Crystal record: CaPdPtGa2 (I-4m2)

This crystal was derived from CaPdCuGa2 (I-4m2) by replacing Cu by Pt.

Our DFT code relaxed the cell in r2SCAN, with our DFT code's soft PAW datasets, plane waves to 500 eV, Gaussian smearing of 0.1 eV. A copy was also relaxed with PBEsol (our DFT code).

Computing times, on virtual CPUs of a shared AMD EPYC server
Method | k-points | One run
r2SCAN (our DFT code) | 10×10×10 | 78 s on 1 CPU
PBEsol (our DFT code) | 10×10×10 | 41 s on 1 CPU
SCAN (VASP) | 10×10×10 | not given
r2SCAN-L (VASP) | 10×10×10 | not given
HSE06 (our DFT code) | 8×8×8 | 61 s on 6 CPUs
PBEsol+DMFT (w2dynamics) | 10×10×10 | not given
One run is the wall time to compute the 5-atom cell from scratch, at fixed geometry with those k-points, plus any analysis of its bands, orbitals and charges, which differs between methods. DMFT's k-points and times are for primitive cells, which can have fewer atoms, and one run covers its bands and all the iterations of its loop.

The plasma energy is the unscreened one, from the bands' slopes on the Fermi surface, which was sampled on a fine grid of its own, and not on the k-mesh. It is not the plasmon's energy, which is shifted by transitions between bands. Among metals that have been measured, Drude fits to optical data mostly come within 10% of such values for simple and noble metals. They are up to about 40% lower for transition metals and their compounds, and lower still for strongly correlated ones. The mean over directions is a root mean square. Spin-orbit coupling can matter with Pt: in tests on metals with 5d elements, it lowered the plasma energy by 5% typically and 17% at most. The resistivity is only the part that phonons cause in a perfect, ordered crystal, by the Boltzmann equation with harmonic phonons and no thermal expansion. In tests, half of 74 compounds measured 1.1 to 2 times r2SCAN's value, or 1.2 to 2.1 times PBEsol's, in part from their defects. A quarter measured more, carbides often several times as much, and a few about a third less than was computed. Spin-orbit coupling is left out, and can matter with Pt: in tests with Ta, W, Re, Ir and Pt, leaving it out put the resistivity 4 to 36% low. The mean over directions is the inverse of the mean conductivity, and is near a polycrystal's value.

The crystal is tetragonal (I-4m2). Its primitive cell in extended XYZ format, in Å:
5
Lattice="0 -4.1923 0 -4.1923 0 0 2.0961 -2.0961 -5.2929" pbc="T T T"
Ca 0 0 0
Pt -2.096 -4.192 -2.646
Ga -2.096 -2.096 -1.277
Ga 0 -4.192 -4.016
Pd 0 -2.096 -2.646

Method | Formation energy (eV/atom) | Volume per atom (Å³) | Resistivity from phonons at 300 K (mean over directions), in μΩ cm | Drude plasma energy (mean over directions), in eV
r2SCAN | −0.832 | 18.60 | 22.4 | 4.69
PBEsol | −0.776 | 18.15 | 18.8 | 4.67

It has no band gap in r2SCAN. It has none in HSE06 either. Dynamical mean-field theory (PBEsol+DMFT in w2dynamics; U = 5.1 eV and J = 0.7 eV on Pd d) describes the paramagnet at 600 K. Such results depend on U and J. The paramagnet is a Fermi liquid. It has a mass enhancement of 1.0 and no large unscreened d moment.

At 0 K, r2SCAN finds no imaginary vibration in a supercell of 135 atoms.